Computed properties of LaPtCuSn (R3m)

This crystal was derived from LaPtPdSn (R3m) by replacing Pd by Cu.

Structure relaxed by r2SCAN in our DFT code. Relaxed separately: PBEsol (our DFT code).

Computing times, on virtual CPUs of a shared AMD EPYC server
Method | k-points | One run
r2SCAN (our DFT code) | 10×10×10 | 73 s on 1 CPU
PBEsol (our DFT code) | 10×10×10 | 43 s on 1 CPU
LAK (VASP) | 10×10×10 | not given
TM (VASP) | 10×10×10 | not given
HSE06 (our DFT code) | 8×8×8 | 74 s on 4 CPUs
HSE12s (our DFT code) | 8×8×8 | 76 s on 4 CPUs
One run is the wall time to compute the 4-atom cell from scratch, at fixed geometry with those k-points, plus any analysis of its bands, orbitals and charges, which differs between methods.

The plasma energy is the unscreened one, from the bands' slopes on the Fermi surface, which was sampled on a fine grid of its own, and not on the k-mesh. It is not the plasmon's energy, which is shifted by transitions between bands. Among metals that have been measured, Drude fits to optical data mostly come within 10% of such values for simple and noble metals. They are up to about 40% lower for transition metals and their compounds, and lower still for strongly correlated ones. The mean over directions is a root mean square, and can be far from the value in any one direction: here the values in the basal plane and along c differ by a factor of up to 1.6. Spin-orbit coupling can matter with Pt: in tests on metals with 5d elements, it lowered the plasma energy by 5% typically and 17% at most. The resistivity is only the part that phonons cause in a perfect, ordered crystal, by the Boltzmann equation with harmonic phonons and no thermal expansion. In tests, half of 74 compounds measured 1.1 to 2 times r2SCAN's value, or 1.2 to 2.1 times PBEsol's, in part from their defects. A quarter measured more, carbides often several times as much, and a few about a third less than was computed. Spin-orbit coupling is left out, and can matter with Pt: in tests with Ta, W, Re, Ir and Pt, leaving it out put the resistivity 4 to 36% low. The mean over directions is the inverse of the mean conductivity, and is near a polycrystal's value.

The crystal is trigonal (R3m). Its primitive cell in fractional coordinates:
a, b, c = 5.592, 5.592, 5.592 Å; α, β, γ = 47.9°, 47.9°, 47.9°
Cu 0.7995 0.7995 0.7995
Sn 0.4931 0.4931 0.4931
La 0.9994 0.9994 0.9994
Pt 0.2111 0.2111 0.2111

At 0 K, r2SCAN finds an imaginary vibration in a supercell of 256 atoms, which may only come from too few k-points, though PBEsol finds no imaginary vibration in a supercell of 256 atoms.

Method | Formation energy (eV/atom) | Volume per atom (Å³) | Resistivity from phonons at 300 K (mean over directions), in μΩ cm | Drude plasma energy (mean over directions), in eV
r2SCAN | −0.696 | 22.04 | n/a | 4.41
PBEsol | −0.635 | 21.24 | 39.6 | 4.21

It has no band gap in r2SCAN. It has none in HSE06 or HSE12s either.